Relaxed structures from a DFT study of Cl on Te's site in GeTe (R3m)

They can include metastable forms and reference structures, such as a clean host or a free molecule. Learned potentials proposed many of the starting structures, and made any amorphous part.

A periodic cell (ClGe50Te49, atomic moments summing to 0.5 μB), relaxed in r2SCAN+rVV10:
100
Lattice="10.4285 -6.0209 -7.205 0 12.0418 -7.205 10.4285 6.0209 7.205" pbc="T T T"
Ge 10.426 3.426 -11.004
Ge 12.642 7.229 -11.015
Ge 8.34 7.152 -10.871
Cl 10.117 6.092 -9.489
Te 10.431 -1.144 -9.381
Te 8.355 2.468 -9.416
Te 12.493 2.478 -9.425
Te 6.249 6.08 -9.389
Te 14.599 6.101 -9.417
Te 4.178 9.701 -9.378
Te 8.355 9.673 -9.381
Te 12.511 9.665 -9.384
Te 16.692 9.694 -9.376
Ge 10.444 1.163 -7.264
Ge 8.347 4.792 -7.29
Ge 12.516 4.814 -7.304
Ge 14.591 8.369 -7.251
Ge 8.34 11.977 -7.276
Ge 12.536 11.975 -7.28
Ge 16.689 11.984 -7.264
Ge 6.284 8.376 -7.247
Ge 10.439 8.432 -7.21
Te 10.425 -3.552 -5.782
Te 8.355 0.061 -5.785
Te 12.514 0.061 -5.785
Te 6.285 3.678 -5.757
Te 10.426 3.696 -5.791
Te 14.557 3.698 -5.814
Te 4.18 7.292 -5.771
Te 16.682 7.288 -5.777
Te 2.104 10.924 -5.777
Te 6.266 10.897 -5.78
Te 10.427 10.871 -5.805
Te 14.598 10.897 -5.778
Te 18.772 10.917 -5.78
Te 8.336 7.289 -5.743
Te 12.521 7.298 -5.736
Ge 10.448 -1.273 -3.653
Ge 12.521 2.347 -3.661
Ge 4.205 2.365 -3.657
Ge 8.36 2.355 -3.676
Ge 16.694 2.358 -3.657
Ge 2.106 5.948 -3.653
Ge 6.276 5.95 -3.657
Ge 14.596 5.958 -3.659
Ge 18.778 5.955 -3.652
Ge 4.177 9.587 -3.669
Ge 16.694 9.574 -3.67
Ge 14.609 13.196 -3.658
Ge 6.287 -1.254 -3.64
Ge 14.605 -1.26 -3.633
Ge 10.415 5.93 -3.648
Ge 8.343 9.579 -3.628
Ge 12.532 9.583 -3.623
Ge 6.289 13.194 -3.643
Ge 10.45 13.222 -3.605
Te 2.096 1.266 -2.169
Te 6.257 1.273 -2.168
Te 10.433 1.257 -2.186
Te 14.605 1.266 -2.178
Te 18.77 1.261 -2.182
Te 4.176 4.865 -2.159
Te 12.51 4.87 -2.174
Te 16.684 4.868 -2.17
Te 6.248 8.495 -2.172
Te 10.429 8.484 -2.153
Te 14.607 8.491 -2.169
Te 10.435 15.723 -2.186
Te 8.315 4.846 -2.144
Te 8.347 12.115 -2.143
Te 12.529 12.121 -2.147
Ge 4.202 -0.044 -0.077
Ge 10.439 3.543 -0.053
Ge 6.267 3.553 -0.094
Ge 18.787 3.561 -0.071
Ge 12.527 7.15 -0.053
Ge 4.176 7.161 -0.067
Ge 8.344 7.152 -0.05
Ge 16.708 7.169 -0.053
Ge 10.439 10.71 -0.077
Ge 6.277 10.782 -0.072
Ge 2.116 3.543 -0.042
Ge 14.617 3.557 -0.036
Ge 14.619 10.777 -0.042
Ge 8.341 14.404 -0.031
Ge 12.549 14.414 -0.035
Te 8.332 2.46 1.402
Te 12.515 2.452 1.429
Te 16.719 2.46 1.444
Te 6.242 6.067 1.416
Te 10.427 6.072 1.428
Te 14.616 6.077 1.427
Te 8.336 9.679 1.417
Te 12.519 9.679 1.423
Te 4.117 2.42 1.516
Te 10.437 13.317 1.462
Ge 8.351 4.758 3.542
Ge 12.537 4.771 3.549
Ge 10.449 8.37 3.558
Ge 10.451 5.992 7.156

A periodic cell (ClGe50Te49, charge +1), relaxed in r2SCAN+rVV10:
100
Lattice="10.4285 -6.0209 -7.205 0 12.0418 -7.205 10.4285 6.0209 7.205" pbc="T T T"
Ge 10.43 3.395 -11.042
Ge 12.706 7.333 -11.013
Ge 8.375 7.214 -10.872
Cl 10.276 6.147 -9.66
Te 10.43 -1.203 -9.385
Te 8.365 2.402 -9.421
Te 12.505 2.411 -9.427
Te 6.28 6.02 -9.386
Te 14.61 6.044 -9.427
Te 4.178 9.643 -9.381
Te 8.365 9.622 -9.385
Te 12.538 9.628 -9.413
Te 16.697 9.646 -9.382
Ge 12.511 4.839 -7.251
Ge 10.435 1.22 -7.237
Ge 8.336 4.826 -7.241
Ge 6.281 8.43 -7.237
Ge 14.599 8.43 -7.239
Ge 10.436 8.46 -7.242
Te 10.424 -3.598 -5.789
Te 8.35 0.017 -5.782
Te 12.517 0.014 -5.784
Te 6.292 3.633 -5.8
Te 10.434 3.623 -5.757
Te 14.563 3.638 -5.829
Te 4.182 7.232 -5.783
Te 8.348 7.241 -5.76
Te 12.523 7.247 -5.755
Te 16.69 7.23 -5.785
Te 2.093 10.847 -5.795
Te 6.267 10.841 -5.786
Te 10.437 10.82 -5.795
Te 14.604 10.843 -5.784
Te 18.762 10.856 -5.791
Ge 10.437 -1.207 -3.651
Ge 4.177 9.639 -3.67
Ge 16.698 9.637 -3.654
Ge 6.281 -1.208 -3.636
Ge 14.619 -1.171 -3.64
Ge 4.174 2.396 -3.624
Ge 8.354 2.396 -3.636
Ge 12.509 2.408 -3.648
Ge 16.697 2.413 -3.629
Ge 2.11 5.996 -3.641
Ge 6.263 6.03 -3.638
Ge 10.442 6.011 -3.624
Ge 14.598 6.034 -3.648
Ge 18.761 6.003 -3.643
Ge 8.34 9.642 -3.638
Ge 12.533 9.641 -3.632
Ge 14.621 13.245 -3.636
Ge 6.301 13.254 -3.641
Ge 10.452 13.273 -3.619
Te 2.09 1.209 -2.174
Te 6.257 1.202 -2.17
Te 10.436 1.208 -2.179
Te 14.609 1.223 -2.174
Te 18.777 1.219 -2.18
Te 4.178 4.817 -2.169
Te 8.336 4.814 -2.157
Te 12.518 4.817 -2.173
Te 16.681 4.82 -2.174
Te 6.25 8.443 -2.18
Te 14.614 8.439 -2.176
Te 10.43 8.455 -2.158
Te 8.359 12.063 -2.162
Te 12.526 12.063 -2.163
Te 10.438 15.675 -2.173
Ge 8.343 -0.004 -0.052
Ge 4.162 7.211 -0.061
Ge 10.445 10.742 -0.054
Ge 14.617 10.85 -0.05
Ge 6.268 10.854 -0.059
Ge 4.185 -0.02 -0.05
Ge 12.536 0.013 -0.045
Ge 16.68 0.005 -0.048
Ge 2.075 3.631 -0.04
Ge 6.329 3.645 -0.037
Ge 10.452 3.615 -0.04
Ge 14.617 3.615 -0.022
Ge 18.775 3.631 -0.043
Ge 8.351 7.221 -0.047
Ge 12.534 7.212 -0.044
Ge 16.7 7.219 -0.045
Ge 8.333 14.465 -0.04
Ge 12.545 14.459 -0.048
Te 4.147 2.397 1.446
Te 8.357 2.413 1.422
Te 12.527 2.408 1.425
Te 16.707 2.407 1.434
Te 6.258 6.034 1.414
Te 10.435 6.024 1.414
Te 14.62 6.03 1.425
Te 8.34 9.632 1.41
Te 12.532 9.63 1.413
Te 10.435 13.275 1.444
Ge 8.349 4.828 3.563
Ge 12.525 4.826 3.564
Ge 10.437 8.437 3.557
Ge 10.431 6.026 7.173

A periodic cell (ClGe50Te49, charge -1), relaxed in r2SCAN+rVV10:
100
Lattice="10.4285 -6.0209 -7.205 0 12.0418 -7.205 10.4285 6.0209 7.205" pbc="T T T"
Ge 10.31 3.449 -10.995
Ge 8.132 7.285 -11.013
Ge 12.264 7.259 -10.154
Cl 9.909 5.548 -9.747
Te 10.431 -1.181 -9.361
Te 8.297 2.353 -9.413
Te 12.471 2.45 -9.416
Te 6.204 6.044 -9.414
Te 8.358 9.602 -9.393
Te 4.168 9.66 -9.362
Te 16.729 9.671 -9.41
Te 12.607 9.896 -9.36
Te 14.644 6.066 -9.325
Ge 11 8.061 -7.953
Ge 12.572 4.893 -7.276
Ge 8.443 -2.425 -7.203
Ge 10.428 1.251 -7.234
Ge 8.259 4.831 -7.189
Ge 6.313 8.406 -7.204
Ge 2.097 8.514 -7.241
Ge 14.679 8.453 -7.243
Te 8.349 0.023 -5.768
Te 12.505 0.031 -5.779
Te 6.213 3.612 -5.753
Te 14.587 3.635 -5.794
Te 10.434 3.662 -5.789
Te 8.388 7.224 -5.796
Te 16.713 7.23 -5.785
Te 4.162 7.252 -5.769
Te 12.585 7.272 -5.835
Te 6.271 10.849 -5.776
Te 18.752 10.826 -5.839
Te 14.602 10.878 -5.762
Te 10.466 -3.625 -5.724
Te 2.075 10.869 -5.733
Te 10.448 10.869 -5.746
Ge 6.345 6.099 -3.763
Ge 10.411 13.106 -3.805
Ge 10.413 -1.169 -3.66
Ge 14.756 -1.102 -3.722
Ge 12.501 2.425 -3.655
Ge 10.405 6.027 -3.666
Ge 8.336 9.628 -3.672
Ge 16.652 9.637 -3.659
Ge 12.506 9.668 -3.661
Ge 6.267 13.266 -3.661
Ge 6.284 -1.195 -3.622
Ge 4.176 2.445 -3.593
Ge 8.348 2.429 -3.646
Ge 16.697 2.433 -3.65
Ge 2.114 6.04 -3.624
Ge 14.639 6.017 -3.642
Ge 18.765 5.996 -3.641
Ge 4.146 9.684 -3.641
Ge 14.549 13.272 -3.64
Te 6.262 1.228 -2.159
Te 10.418 1.232 -2.177
Te 14.631 1.249 -2.199
Te 18.777 1.244 -2.158
Te 8.354 4.846 -2.203
Te 12.534 4.825 -2.175
Te 16.686 4.824 -2.156
Te 4.201 4.858 -2.182
Te 10.429 8.438 -2.196
Te 14.596 8.441 -2.181
Te 6.249 8.453 -2.204
Te 8.347 12.038 -2.218
Te 12.492 12.058 -2.192
Te 10.442 15.67 -2.16
Te 2.084 1.245 -2.137
Ge 16.662 0.019 -0.057
Ge 4.154 7.232 -0.061
Ge 8.353 7.247 -0.066
Ge 10.428 10.805 -0.08
Ge 6.25 10.854 -0.059
Ge 8.371 14.433 -0.091
Ge 4.162 0.016 -0.01
Ge 8.389 0.014 0.005
Ge 12.48 0.064 0.032
Ge 2.093 3.612 -0.02
Ge 6.184 3.588 -0.049
Ge 10.408 3.661 -0.036
Ge 14.541 3.687 -0.04
Ge 12.521 7.248 -0.042
Ge 16.673 7.22 -0.036
Ge 14.566 10.861 -0.033
Te 8.328 2.443 1.423
Te 16.698 2.427 1.434
Te 6.239 6.042 1.402
Te 14.595 6.049 1.44
Te 10.42 6.064 1.418
Te 8.349 9.63 1.399
Te 12.501 9.643 1.422
Te 10.429 13.228 1.379
Te 4.162 2.42 1.466
Te 12.497 2.505 1.465
Ge 8.422 4.845 3.585
Ge 12.51 4.832 3.611
Ge 10.436 8.461 3.592
Ge 10.442 5.998 7.144

A periodic cell (ClGe25Te24, atomic moments summing to 0.5 μB), relaxed in r2SCAN+rVV10:
50
Lattice="0 0 -10.8076 10.4285 6.0209 -3.6025 0 -12.0418 -3.6025" pbc="T T T"
Te 8.313 -7.235 -16.524
Ge 8.356 -4.865 -14.471
Cl 10.141 -5.991 -13.119
Te 0.024 -9.614 -12.956
Te 2.11 -5.998 -12.972
Te 6.269 -6.031 -12.972
Te 4.156 -2.369 -13.004
Te 8.378 -2.404 -12.977
Te 6.271 1.22 -12.957
Ge 10.413 3.451 -11.017
Ge 6.322 3.631 -10.988
Ge 0.012 -7.306 -10.893
Ge 4.174 -7.216 -10.89
Ge 6.285 -3.652 -10.852
Ge 2.092 -3.614 -10.873
Ge 4.177 0.014 -10.908
Ge 8.322 -0.019 -10.889
Te 2.113 -8.434 -9.378
Te 4.198 -4.803 -9.362
Te 2.112 -1.172 -9.369
Te 6.278 -1.198 -9.373
Te 8.365 2.42 -9.398
Te 0.018 -4.777 -9.348
Te 8.359 -4.814 -9.335
Te 4.137 2.389 -9.286
Ge 2.264 1.292 -7.476
Ge 0.009 -9.611 -7.279
Ge 2.11 -6.05 -7.292
Ge 6.272 -6.041 -7.308
Ge 4.165 -2.405 -7.275
Ge 8.326 -2.414 -7.268
Ge 6.275 1.177 -7.285
Ge 8.324 4.803 -7.283
Te 0.025 -7.248 -5.791
Te 2.094 -3.602 -5.785
Te 6.276 -3.605 -5.764
Te 4.192 0.028 -5.779
Te 8.367 0.022 -5.75
Te 6.287 3.628 -5.753
Te 4.193 -7.219 -5.747
Ge 2.102 -8.449 -3.69
Ge 4.166 -4.853 -3.69
Ge 0.005 -4.782 -3.651
Ge 2.104 -1.219 -3.675
Ge 6.271 -1.193 -3.703
Ge 4.162 2.387 -3.66
Ge 8.338 2.431 -3.703
Te 0.016 -2.4 -2.123
Te 2.098 1.207 -2.107
Ge 0.017 -0.01 -0.081

A periodic cell (ClGe25Te24, charge +1), relaxed in HSE06:
50
Lattice="0 0 -10.8076 10.4285 6.0209 -3.6025 0 -12.0418 -3.6025" pbc="T T T"
Te 8.313 -7.22 -16.539
Te 10.416 -3.587 -16.542
Ge 6.373 -8.359 -14.513
Ge 8.326 -4.833 -14.479
Ge 10.411 -1.255 -14.44
Cl 10.242 -6.015 -13.251
Te 6.275 -5.997 -12.958
Te 4.145 -2.383 -12.965
Te 4.161 -9.62 -12.919
Te 2.096 -6.002 -12.932
Te 8.341 -2.394 -12.948
Te 6.24 1.203 -12.919
Te 10.421 1.236 -12.923
Ge 2.304 -10.699 -11.07
Ge 10.401 3.493 -10.953
Ge 4.151 -7.189 -10.829
Ge 8.291 -7.241 -10.812
Ge 2.062 -3.621 -10.832
Ge 6.251 -3.625 -10.793
Ge 10.369 -3.58 -10.792
Ge 4.142 -0.008 -10.849
Ge 8.298 -0.02 -10.849
Te 2.12 -8.415 -9.375
Te 10.421 -1.211 -9.355
Te 8.37 2.423 -9.369
Te 6.277 -8.398 -9.336
Te 4.172 -4.794 -9.321
Te 8.32 -4.802 -9.297
Te 2.083 -1.186 -9.343
Te 6.256 -1.184 -9.334
Ge 4.126 -9.654 -7.19
Ge 2.075 -6.037 -7.244
Ge 6.203 -6.035 -7.229
Ge 4.142 -2.405 -7.228
Ge 8.299 -2.408 -7.234
Ge 6.268 1.183 -7.223
Ge 10.417 1.221 -7.189
Te 2.08 -3.608 -5.754
Te 4.19 0.048 -5.776
Te 2.074 -10.824 -5.692
Te 4.15 -7.218 -5.71
Te 6.254 -3.599 -5.729
Te 8.352 0.016 -5.718
Te 10.414 3.613 -5.689
Ge 6.233 -1.2 -3.651
Ge 0.007 -12.029 -3.619
Ge 2.052 -8.429 -3.629
Ge 4.142 -4.838 -3.647
Ge 2.066 -1.244 -3.588
Ge 8.285 2.394 -3.63

A periodic cell (ClGe25Te24, net moment 1 μB), relaxed in HSE06:
50
Lattice="0 0 -10.8076 10.4285 6.0209 -3.6025 0 -12.0418 -3.6025" pbc="T T T"
Te 8.288 -7.237 -16.499
Ge 6.296 -8.405 -14.539
Ge 8.307 -4.842 -14.468
Ge 10.422 -1.271 -14.447
Cl 10.15 -6.063 -13.127
Te 6.252 -6.016 -12.958
Te 4.15 -2.368 -12.975
Te 0.012 -9.611 -12.936
Te 2.098 -5.998 -12.934
Te 8.35 -2.4 -12.947
Te 6.257 1.225 -12.926
Te 10.426 1.247 -12.925
Te 4.106 -9.651 -12.846
Ge 2.226 -10.749 -11.021
Ge 4.159 0.026 -10.862
Ge 10.39 3.493 -10.949
Ge 4.152 -7.203 -10.836
Ge 8.3 -7.237 -10.848
Ge 2.069 -3.606 -10.829
Ge 6.265 -3.635 -10.803
Ge 10.405 -3.576 -10.825
Ge 8.297 -0.007 -10.848
Te 8.344 2.418 -9.369
Te 2.107 -8.418 -9.347
Te 6.274 -8.401 -9.323
Te 4.179 -4.797 -9.325
Te 8.334 -4.81 -9.306
Te 2.091 -1.165 -9.343
Te 6.262 -1.184 -9.336
Ge 6.247 -6.034 -7.26
Ge 4.147 -9.643 -7.215
Ge 2.09 -6.038 -7.249
Ge 10.414 -6.023 -7.237
Ge 4.137 -2.389 -7.233
Ge 8.318 -2.411 -7.229
Ge 6.258 1.192 -7.232
Ge 10.418 1.24 -7.202
Te 0.003 -7.232 -5.761
Te 2.08 -3.595 -5.752
Te 2.088 -10.819 -5.679
Te 4.177 -7.215 -5.718
Te 6.264 -3.6 -5.731
Te 4.184 0.036 -5.747
Te 8.355 0.022 -5.723
Te 10.417 3.631 -5.701
Ge 6.242 -1.184 -3.656
Ge 8.312 2.434 -3.663
Ge 2.087 -8.436 -3.645
Ge 4.148 -4.84 -3.647
Ge 2.09 -1.216 -3.628

A periodic cell (ClGe25Te24, charge -1), relaxed in HSE06:
50
Lattice="0 0 -10.8076 10.4285 6.0209 -3.6025 0 -12.0418 -3.6025" pbc="T T T"
Ge 8.115 -4.731 -14.67
Ge 10.422 -1.254 -14.495
Ge 6.142 -8.465 -14.442
Te 6.235 -5.975 -12.979
Te 8.393 -2.449 -13.003
Te 8.353 4.819 -13.041
Te 0.067 -9.656 -12.895
Te 4.181 -9.616 -12.914
Te 2.082 -5.964 -12.937
Te 4.195 -2.368 -12.947
Te 6.324 1.237 -12.932
Ge 10.274 3.474 -10.952
Ge 4.27 -7.069 -10.94
Ge 8.296 -7.241 -10.766
Ge 6.308 -3.633 -10.825
Ge 2.055 -3.516 -10.839
Ge 4.198 -0.014 -10.794
Ge 8.355 -0.027 -10.817
Ge 1.767 -10.799 -10.052
Cl 9.893 5.582 -9.706
Te 0.006 -4.829 -9.397
Te 4.22 -4.745 -9.367
Te 8.303 2.366 -9.353
Te 6.254 -8.404 -9.331
Te 2.215 -8.172 -9.323
Te 8.39 -4.826 -9.335
Te 6.308 -1.197 -9.314
Te 2.102 -1.15 -9.291
Ge 0.527 -9.889 -7.795
Ge 6.36 -5.956 -7.406
Ge 10.382 1.113 -7.382
Ge 4.031 -2.27 -7.253
Ge 6.238 1.183 -7.261
Ge 4.235 -9.577 -7.162
Ge 8.408 -2.509 -7.187
Ge 2.06 -5.968 -7.138
Te 6.244 -3.589 -5.754
Te 8.375 -0.016 -5.783
Te 2.179 -10.759 -5.717
Te 0.039 -7.176 -5.702
Te 4.213 -7.158 -5.708
Te 2.057 -3.474 -5.721
Te 4.215 0.078 -5.674
Ge 6.257 -1.187 -3.653
Ge 8.363 2.397 -3.708
Ge 10.396 6.001 -3.686
Ge 2.096 -8.39 -3.644
Ge 4.106 -4.818 -3.635
Ge 2.116 -1.141 -3.587
Te 0.034 -2.364 -2.115

A periodic cell (ClGe25Te24, charge +1), relaxed in DD-RSH-CAM:
50
Lattice="0 0 -10.8076 10.4285 6.0209 -3.6025 0 -12.0418 -3.6025" pbc="T T T"
Te 8.319 -7.217 -16.527
Te 10.416 -3.589 -16.528
Ge 6.373 -8.359 -14.534
Ge 8.335 -4.835 -14.487
Ge 10.412 -1.256 -14.455
Cl 10.243 -6.014 -13.23
Te 4.145 -2.383 -12.952
Te 4.169 -9.615 -12.906
Te 2.096 -6.002 -12.919
Te 6.276 -5.998 -12.943
Te 8.34 -2.394 -12.934
Te 6.239 1.204 -12.905
Te 10.421 1.233 -12.91
Ge 2.288 -10.708 -11.08
Ge 10.403 3.507 -10.961
Ge 4.143 -0.007 -10.864
Ge 8.299 -0.016 -10.861
Ge 4.148 -7.19 -10.841
Ge 8.29 -7.242 -10.826
Ge 2.061 -3.621 -10.847
Ge 6.251 -3.627 -10.808
Ge 10.367 -3.58 -10.806
Te 2.116 -8.42 -9.359
Te 8.37 2.427 -9.354
Te 6.278 -8.398 -9.325
Te 4.171 -4.792 -9.306
Te 8.321 -4.805 -9.283
Te 2.083 -1.186 -9.329
Te 6.255 -1.184 -9.321
Te 10.421 -1.211 -9.342
Ge 2.075 -6.037 -7.26
Ge 4.126 -9.654 -7.206
Ge 6.204 -6.036 -7.244
Ge 4.141 -2.403 -7.24
Ge 8.3 -2.409 -7.249
Ge 6.265 1.18 -7.235
Ge 10.416 1.223 -7.205
Te 4.183 0.047 -5.759
Te 2.073 -10.824 -5.681
Te 4.151 -7.219 -5.696
Te 2.08 -3.606 -5.738
Te 6.256 -3.6 -5.714
Te 8.353 0.015 -5.705
Te 10.412 3.615 -5.676
Ge 4.145 -4.838 -3.66
Ge 6.232 -1.2 -3.668
Ge 0.009 -12.029 -3.638
Ge 2.054 -8.43 -3.644
Ge 2.064 -1.245 -3.602
Ge 8.286 2.394 -3.646

A periodic cell (ClGe25Te24, net moment 1 μB), relaxed in DD-RSH-CAM:
50
Lattice="0 0 -10.8076 10.4285 6.0209 -3.6025 0 -12.0418 -3.6025" pbc="T T T"
Te 8.294 -7.233 -16.49
Ge 6.307 -8.398 -14.554
Ge 8.316 -4.844 -14.479
Ge 10.422 -1.271 -14.463
Cl 10.161 -6.056 -13.115
Te 4.148 -2.369 -12.961
Te 0.007 -9.618 -12.916
Te 2.098 -5.999 -12.921
Te 6.251 -6.016 -12.936
Te 8.349 -2.4 -12.932
Te 6.251 1.223 -12.907
Te 10.426 1.242 -12.912
Te 4.119 -9.644 -12.844
Ge 2.222 -10.751 -11.033
Ge 10.39 3.505 -10.958
Ge 4.153 -7.204 -10.853
Ge 8.301 -7.237 -10.865
Ge 4.154 0.021 -10.879
Ge 8.298 -0.003 -10.861
Ge 2.068 -3.605 -10.845
Ge 6.267 -3.637 -10.817
Ge 10.405 -3.577 -10.839
Te 2.104 -8.421 -9.329
Te 6.275 -8.4 -9.31
Te 4.177 -4.796 -9.311
Te 8.334 -4.816 -9.29
Te 2.085 -1.168 -9.321
Te 6.261 -1.184 -9.323
Te 8.343 2.419 -9.344
Ge 2.09 -6.037 -7.264
Ge 6.245 -6.035 -7.276
Ge 10.422 -6.02 -7.26
Ge 6.258 1.193 -7.25
Ge 4.148 -9.642 -7.235
Ge 4.137 -2.388 -7.247
Ge 8.318 -2.412 -7.245
Ge 10.417 1.241 -7.216
Te 2.088 -10.819 -5.666
Te 0.002 -7.232 -5.747
Te 4.173 -7.219 -5.699
Te 2.079 -3.593 -5.736
Te 6.265 -3.601 -5.715
Te 4.178 0.035 -5.729
Te 8.354 0.021 -5.709
Te 10.412 3.633 -5.685
Ge 2.082 -8.437 -3.662
Ge 4.15 -4.84 -3.66
Ge 6.242 -1.184 -3.672
Ge 8.311 2.431 -3.679
Ge 2.088 -1.216 -3.643

A periodic cell (ClGe25Te24, charge -1), relaxed in DD-RSH-CAM:
50
Lattice="0 0 -10.8076 10.4285 6.0209 -3.6025 0 -12.0418 -3.6025" pbc="T T T"
Ge 8.13 -4.732 -14.683
Ge 6.14 -8.467 -14.45
Ge 10.421 -1.259 -14.51
Te 6.246 -5.974 -12.964
Te 8.4 -2.454 -12.984
Te 8.349 4.82 -13.023
Te 0.079 -9.667 -12.878
Te 4.177 -9.618 -12.897
Te 2.078 -5.96 -12.921
Te 4.197 -2.368 -12.933
Te 6.324 1.235 -12.916
Ge 4.271 -7.066 -10.965
Ge 10.28 3.482 -10.965
Ge 8.293 -7.244 -10.781
Ge 6.308 -3.632 -10.842
Ge 2.055 -3.511 -10.847
Ge 4.196 -0.011 -10.809
Ge 8.352 -0.029 -10.834
Ge 1.763 -10.804 -10.074
Cl 9.897 5.583 -9.691
Te 0.004 -4.833 -9.382
Te 4.22 -4.745 -9.355
Te 6.251 -8.406 -9.319
Te 2.22 -8.173 -9.31
Te 8.401 -4.819 -9.324
Te 6.309 -1.2 -9.3
Te 2.095 -1.137 -9.274
Te 8.307 2.37 -9.341
Ge 0.507 -9.891 -7.8
Ge 6.363 -5.954 -7.424
Ge 10.382 1.117 -7.399
Ge 4.029 -2.271 -7.274
Ge 6.24 1.185 -7.282
Ge 4.234 -9.579 -7.172
Ge 8.408 -2.513 -7.189
Ge 2.061 -5.964 -7.148
Te 8.376 -0.014 -5.768
Te 2.17 -10.756 -5.699
Te 0.035 -7.197 -5.699
Te 4.215 -7.155 -5.694
Te 6.23 -3.588 -5.74
Te 2.059 -3.47 -5.705
Te 4.213 0.079 -5.668
Ge 2.101 -8.386 -3.657
Ge 6.263 -1.189 -3.665
Ge 8.363 2.401 -3.722
Ge 10.392 5.998 -3.702
Ge 4.106 -4.818 -3.644
Ge 2.115 -1.138 -3.6
Te 0.032 -2.369 -2.104
